Relaxed structures: Fe

The outermost plane of Fe on both faces of a (001) film of Fe was replaced by Co or Cu. The film has 8 atoms in its cell. They relaxed, at the in-plane lattice that an earlier step gave it.

A (001) film of Fe, about 14 Å thick, spin-polarized, relaxed in PBEsol (VASP) (doubtful):
8
Lattice="2.4061 0 0 0 2.4061 0 0 0 24.9265" pbc="T T F"
Fe 1.203 1.203 6.138
Fe 0 0 8.032
Fe 1.203 1.203 9.815
Fe 0 0 11.551
Fe 1.203 1.203 13.375
Fe 0 0 15.111
Fe 1.203 1.203 16.894
Fe 0 0 18.789

A (001) film of Fe, about 14 Å thick, with Co for the outermost Fe, spin-polarized, relaxed in PBEsol (VASP) (doubtful):
8
Lattice="2.4061 0 0 0 2.4061 0 0 0 25.6407" pbc="T T F"
Co 1.203 1.203 6.541
Fe 0 0 8.298
Fe 1.203 1.203 10.163
Fe 0 0 11.887
Fe 1.203 1.203 13.754
Fe 0 0 15.477
Fe 1.203 1.203 17.343
Co 0 0 19.1

A (001) film of Fe, about 14 Å thick, with Cu for the outermost Fe, spin-polarized, relaxed in PBEsol (VASP) (doubtful):
8
Lattice="2.4061 0 0 0 2.4061 0 0 0 25.6407" pbc="T T F"
Cu 1.203 1.203 6.576
Fe 0 0 8.417
Fe 1.203 1.203 10.182
Fe 0 0 11.91
Fe 1.203 1.203 13.731
Fe 0 0 15.459
Fe 1.203 1.203 17.224
Cu 0 0 19.065
